Relaxed structures: S

In pure S, one S atom in 27 was replaced by Se, Sb or Bi. All runs used one cell of 27 atoms, in which the atoms and the lattice relaxed.

S (P3121), relaxed in PBE (VASP):
{"group": "P3_121", "cell": {"a": 5.137, "c": 4.407}, "sites": [["S", "3b", 0, 0.1641, "1/6"]]}

Se substituting for S in S (P3121), 1 in 27, relaxed in PBE (VASP):
27
Lattice="-7.6142 4.4606 -4.3986 -7.6142 -4.4606 4.3986 0 9.001 4.4872" pbc="T T T"
Se -6.585 4.469 -2.923
S -8.014 5.218 -1.381
S -2.977 3.748 0.039
S -8.001 3.763 0.076
S -5.51 8.247 0.065
S -9.347 0.009 1.476
S -4.23 0.009 1.476
S -11.861 4.49 1.506
S -1.715 4.493 1.504
S -9.329 8.986 1.537
S -4.247 8.989 1.535
S -6.764 4.521 1.552
S -5.492 0.753 2.943
S -10.605 0.74 2.954
S -13.124 5.232 2.976
S -8.063 5.242 2.99
S -2.972 5.234 2.977
S -10.591 9.731 3.002
S -5.508 9.716 3.012
S -5.508 -0.698 4.427
S -8.063 3.777 4.449
S -0.4 8.262 4.422
S -2.972 3.785 4.463
S -10.605 8.279 4.485
S -5.492 8.265 4.496
S -6.764 4.498 5.887
S -8.001 5.256 7.364

Sb substituting for S in S (P3121), 1 in 27, spin-polarized, relaxed in PBE (VASP):
27
Lattice="-7.9198 4.4916 -4.3911 -7.9198 -4.4916 4.3911 0 9.0579 4.4673" pbc="T T T"
Sb -7.025 4.5 -2.919
S -8.768 4.474 -1.174
S -13.642 3.79 0.039
S -3.093 3.8 0.037
S -10.971 8.293 0.045
S -5.762 8.297 0.047
S -7.783 3.392 0.289
S -9.768 0.008 1.472
S -4.477 0.008 1.472
S -1.813 4.54 1.49
S -12.401 4.557 1.509
S -9.732 9.026 1.531
S -4.482 9.009 1.511
S -6.919 4.725 1.591
S -5.739 0.744 2.939
S -11.024 0.754 2.941
S -13.682 5.269 2.973
S -8.368 5.261 2.973
S -3.051 5.274 2.975
S -11.013 9.766 2.984
S -5.722 9.777 2.982
S -0.848 9.092 4.194
S -8.368 3.813 4.439
S -11.024 8.32 4.471
S -5.739 8.33 4.472
S -6.919 4.349 5.82
S -7.783 5.682 7.122

Bi substituting for S in S (P3121), 1 in 27, spin-polarized, relaxed in PBE (VASP):
27
Lattice="-7.8357 4.4594 -4.372 -7.8357 -4.4594 4.372 0 9.062 4.5201" pbc="T T T"
Bi -6.801 4.475 -2.898
S -8.635 4.326 -1.107
S -13.486 3.765 0.069
S -3.137 3.771 0.076
S -10.867 8.272 0.097
S -5.708 8.284 0.103
S -7.603 3.328 0.372
S -9.764 0.016 1.474
S -4.411 0.016 1.474
S -12.255 4.544 1.539
S -1.829 4.523 1.5
S -6.8 4.729 1.648
S -9.665 9.03 1.596
S -4.419 9.009 1.557
S -5.673 0.749 2.942
S -11.015 0.752 2.954
S -13.544 5.269 2.993
S -8.285 5.261 2.99
S -3.031 5.282 2.998
S -10.973 9.782 3.02
S -5.65 9.789 3.027
S -0.799 9.227 4.203
S -8.285 3.833 4.477
S -11.015 8.341 4.513
S -5.673 8.345 4.525
S -6.8 4.365 5.82
S -7.603 5.766 7.095
